Relaxed structures: WMoSe3Te

One point defect at a time was put into WMoSe3Te: Te vacancy; Li interstitial. The perfect cell has 24 atoms. Its lattice was held, and the atoms relaxed.

A neutral Te vacancy in WMoSe3Te (P3m1), 24-atom cell, relaxed in rev-vdW-DF2 (VASP):
{"group": "P3m1", "cell": {"a": 6.722, "c": 13.303}, "sites": [["Mo", "1a", 0, 0, 0.7538], ["Mo", "3d", 0.5, 0.0001, 0.753], ["Se", "1a", 0, 0, 0.1056], ["Se", "1b", "1/3", "2/3", 0.6286], ["Se", "1b", "1/3", "2/3", 0.8779], ["Se", "3d", 0.3322, 0.1661, 0.6286], ["Se", "3d", 0.3341, 0.1671, 0.8778], ["Se", "3d", 0.5043, 0.0087, 0.1203], ["Te", "3d", 0.0008, 0.5004, 0.3823], ["W", "1b", "1/3", "2/3", 0.24], ["W", "3d", 0.3056, 0.1528, 0.2405]]}

A neutral Li interstitial in WMoSe3Te (P3m1), 24-atom cell, relaxed in rev-vdW-DF2 (VASP):
{"group": "P3m1", "cell": {"a": 6.722, "c": 13.303}, "sites": [["Li", "1a", 0, 0, 0.5245], ["Mo", "1b", "1/3", "2/3", 0.761], ["Mo", "3d", 0.3402, 0.1701, 0.7595], ["Se", "1b", "1/3", "2/3", 0.1069], ["Se", "1c", "2/3", "1/3", 0.6321], ["Se", "1c", "2/3", "1/3", 0.8858], ["Se", "3d", 0.1659, 0.3318, 0.8841], ["Se", "3d", 0.1692, 0.3383, 0.6366], ["Se", "3d", 0.333, 0.1665, 0.1083], ["Te", "1b", "1/3", "2/3", 0.378], ["Te", "3d", 0.3343, 0.1672, 0.3746], ["W", "1c", "2/3", "1/3", 0.2319], ["W", "3d", 0.1685, 0.3369, 0.2323]]}
